Relaxed structures: Y2Sc4Ge3O2

One point defect at a time was put into Y2Sc4Ge3O2: O vacancy; Ge vacancy (9-fold site); H interstitial. The perfect cell has 33 atoms. Its lattice was held, and the atoms relaxed.

Y2Sc4Ge3O2 (I4/mmm), relaxed in PBEsol:
{"group": "I4/mmm", "cell": {"a": 4.217, "c": 22.699}, "sites": [["Ge", "2a", 0, 0, 0], ["Ge", "4e", 0, 0, 0.1717], ["O", "4e", 0, 0, 0.4094], ["Sc", "8g", 0, 0.5, 0.079], ["Y", "4e", 0, 0, 0.3046]]}

A neutral O vacancy in Y2Sc4Ge3O2 (I4/mmm), 33-atom cell, relaxed in r2SCAN:
{"group": "Fmm2", "cell": {"a": 6.021, "b": 18.064, "c": 22.884}, "sites": [["Ge", "4a", 0, 0, 0.1715], ["Ge", "4a", 0, 0, 0.8297], ["Ge", "4a", 0, 0, 0.9997], ["Ge", "8c", 0, 0.1648, 0.3291], ["Ge", "8c", 0, 0.1664, 0.5001], ["Ge", "8c", 0, 0.1668, 0.6719], ["O", "4a", 0, 0, 0.5912], ["O", "8c", 0, 0.1667, 0.0909], ["O", "8c", 0, 0.1671, 0.909], ["Sc", "8b", 0.25, 0.25, 0.0789], ["Sc", "8b", 0.25, 0.25, 0.4217], ["Sc", "16e", 0.2473, 0.085, 0.9206], ["Sc", "16e", 0.2499, 0.0833, 0.5785], ["Y", "4a", 0, 0, 0.3041], ["Y", "4a", 0, 0, 0.6952], ["Y", "8c", 0, 0.1668, 0.1952], ["Y", "8c", 0, 0.1684, 0.8044]]}

A neutral O vacancy in Y2Sc4Ge3O2 (I4/mmm), 33-atom cell, relaxed in PBEsol:
{"group": "Fmm2", "cell": {"a": 5.964, "b": 17.893, "c": 22.699}, "sites": [["Ge", "4a", 0, 0, 0.0003], ["Ge", "4a", 0, 0, 0.17], ["Ge", "4a", 0, 0, 0.8286], ["Ge", "8c", 0, 0.1646, 0.6705], ["Ge", "8c", 0, 0.1666, 0.4999], ["Ge", "8c", 0, 0.1667, 0.3283], ["O", "4a", 0, 0, 0.4086], ["O", "8c", 0, 0.1666, 0.9089], ["O", "8c", 0, 0.1667, 0.091], ["Sc", "8b", 0.25, 0.25, 0.0787], ["Sc", "8b", 0.25, 0.25, 0.421], ["Sc", "16e", 0.2475, 0.0848, 0.0795], ["Sc", "16e", 0.2498, 0.0833, 0.4214], ["Y", "4a", 0, 0, 0.3046], ["Y", "4a", 0, 0, 0.6965], ["Y", "8c", 0, 0.1668, 0.8046], ["Y", "8c", 0, 0.1685, 0.1958]]}

A neutral Ge vacancy (9-fold site) in Y2Sc4Ge3O2 (I4/mmm), 33-atom cell, relaxed in r2SCAN:
{"group": "Fmm2", "cell": {"a": 6.021, "b": 18.064, "c": 22.884}, "sites": [["Ge", "4a", 0, 0, 0.0015], ["Ge", "4a", 0, 0, 0.8279], ["Ge", "8c", 0, 0.1648, 0.6715], ["Ge", "8c", 0, 0.1663, 0.3283], ["Ge", "8c", 0, 0.1664, 0.4999], ["O", "4a", 0, 0, 0.4081], ["O", "4a", 0, 0, 0.5944], ["O", "8c", 0, 0.1651, 0.0928], ["O", "8c", 0, 0.1665, 0.9092], ["Sc", "8b", 0.25, 0.25, 0.0786], ["Sc", "8b", 0.25, 0.25, 0.4206], ["Sc", "16e", 0.2469, 0.0847, 0.5782], ["Sc", "16e", 0.25, 0.0832, 0.4209], ["Y", "4a", 0, 0, 0.3028], ["Y", "4a", 0, 0, 0.6965], ["Y", "8c", 0, 0.165, 0.8041], ["Y", "8c", 0, 0.1746, 0.1956]]}

A neutral Ge vacancy (9-fold site) in Y2Sc4Ge3O2 (I4/mmm), 33-atom cell, relaxed in PBEsol:
{"group": "Fmm2", "cell": {"a": 5.964, "b": 17.893, "c": 22.699}, "sites": [["Ge", "4a", 0, 0, 0.1719], ["Ge", "4a", 0, 0, 0.9986], ["Ge", "8c", 0, 0.1648, 0.3287], ["Ge", "8c", 0, 0.1662, 0.6716], ["Ge", "8c", 0, 0.1665, 0.5002], ["O", "4a", 0, 0, 0.4056], ["O", "4a", 0, 0, 0.5921], ["O", "8c", 0, 0.1651, 0.9071], ["O", "8c", 0, 0.1665, 0.091], ["Sc", "8b", 0.25, 0.25, 0.0795], ["Sc", "8b", 0.25, 0.25, 0.4213], ["Sc", "16e", 0.2469, 0.0846, 0.4217], ["Sc", "16e", 0.25, 0.0832, 0.0794], ["Y", "4a", 0, 0, 0.3031], ["Y", "4a", 0, 0, 0.6972], ["Y", "8c", 0, 0.1654, 0.1961], ["Y", "8c", 0, 0.1742, 0.804]]}

A neutral H interstitial in Y2Sc4Ge3O2 (I4/mmm), 33-atom cell, relaxed in r2SCAN:
{"group": "F222", "cell": {"a": 6.021, "b": 18.064, "c": 22.884}, "sites": [["Ge", "4d", 0.25, 0.25, 0.75], ["Ge", "8h", 0.25, 0.25, 0.5777], ["Ge", "8i", 0.25, 0.0839, 0.25], ["Ge", "16k", 0.24, 0.0856, 0.4189], ["H", "4a", 0, 0, 0], ["O", "8h", 0.25, 0.25, 0.16], ["O", "16k", 0.2469, 0.0831, 0.8404], ["Sc", "8g", 0, 0, 0.1723], ["Sc", "8g", 0, 0, 0.3289], ["Sc", "16k", 0.0022, 0.1668, 0.1712], ["Sc", "16k", 0.0034, 0.1666, 0.6702], ["Y", "8h", 0.25, 0.25, 0.0548], ["Y", "16k", 0.2328, 0.0777, 0.9468]]}

A neutral H interstitial in Y2Sc4Ge3O2 (I4/mmm), 33-atom cell, relaxed in PBEsol:
{"group": "F222", "cell": {"a": 5.964, "b": 17.893, "c": 22.699}, "sites": [["Ge", "4c", 0.25, 0.25, 0.25], ["Ge", "8h", 0.25, 0.25, 0.0779], ["Ge", "8i", 0.25, 0.0839, 0.75], ["Ge", "16k", 0.2412, 0.0853, 0.9191], ["H", "4b", 0, 0, 0.5], ["O", "8h", 0.25, 0.25, 0.66], ["O", "16k", 0.2475, 0.0832, 0.3405], ["Sc", "8g", 0, 0, 0.1711], ["Sc", "8g", 0, 0, 0.3283], ["Sc", "16k", 0.0017, 0.1668, 0.671], ["Sc", "16k", 0.0029, 0.1667, 0.1702], ["Y", "8h", 0.25, 0.25, 0.5547], ["Y", "16k", 0.235, 0.0783, 0.4469]]}
